Crystal record: Cs2Rb2AuIBr2 (Cmmm)

Cs2Rb2AuIBr2 was modelled from Cs4AuBr3 (Cmmm) by replacing 50% of the Cs by Rb in an ordered pattern, then replacing 33.3% of the Br by I in an ordered pattern.

Method
Structure relaxed by r2SCAN in our DFT code. Also run on that structure: G0W0@r2SCAN (VASP). Relaxed separately: PBEsol (our DFT code).

Computing times, on virtual CPUs of a shared AMD EPYC server
Method | k-points | One run
r2SCAN (our DFT code) | 4×4×6 | 95 s on 1 CPU
PBEsol (our DFT code) | 4×4×6 | 89 s on 1 CPU
r2SCAN+D3(BJ) (our DFT code) | 4×4×6 | 46 s on 1 CPU
rMS-RPBEl (VASP) | 4×4×6 | not given
PBE0 (VASP) | 2×2×3 | not given
HSE06 (VASP) | 2×2×3 | not given
G0W0@r2SCAN (VASP) | 2×2×4 | not given
evGW@r2SCAN (VASP) | 2×2×2 | not given
One run is the wall time to compute the 8-atom cell from scratch, at fixed geometry with those k-points, plus any analysis of its bands, orbitals and charges, which differs between methods.

The G0W0@r2SCAN gap is rough, as its basis and k-mesh aren't fully converged. Spin-orbit coupling is left out of the properties listed below, though the crystal holds I. The formation energy's elemental references include the Br2 molecule and the I2 molecule.

Structure
data_Cs2Rb2AuIBr2
_symmetry_space_group_name_H-M 'Cmmm'
_symmetry_Int_Tables_number 65
_cell_length_a 10.287
_cell_length_b 14.496
_cell_length_c 5.139
_cell_angle_alpha 90
_cell_angle_beta 90
_cell_angle_gamma 90
loop_
_atom_site_label
_atom_site_fract_x
_atom_site_fract_y
_atom_site_fract_z
I1 0 0 0.5
Br1 0.25 0.25 0
Cs1 0.264 0 0
Rb1 0 0.2534 0.5
Au1 0 0.5 0.5

Properties
Method | Band gap (eV) | Formation energy (eV/atom) | Volume per atom (Å³) | Bulk modulus (GPa)
r2SCAN | 3.74 | −1.568 | 47.89 | n/a
G0W0@r2SCAN | 5.67 | n/a | n/a | n/a
PBEsol | 3.37 | −1.363 | 45.59 | 11

evGW@r2SCAN tends to overestimate gaps. The self-consistent evGW@r2SCAN in the program VASP gives a band gap of 6.25 eV. rMS-RPBEl in the program VASP disagrees on the volume per atom, giving 55.65 Å³.

Stability
At 0 K, r2SCAN finds a vibration that is very soft or unstable, though local-orbital WC in the program SIESTA finds no imaginary vibration at the zone centre. Its r2SCAN energy of mixing from Cs2Rb2AuBr3 and Cs2Rb2AuI3 in the Cmmm structure is +10 meV/atom.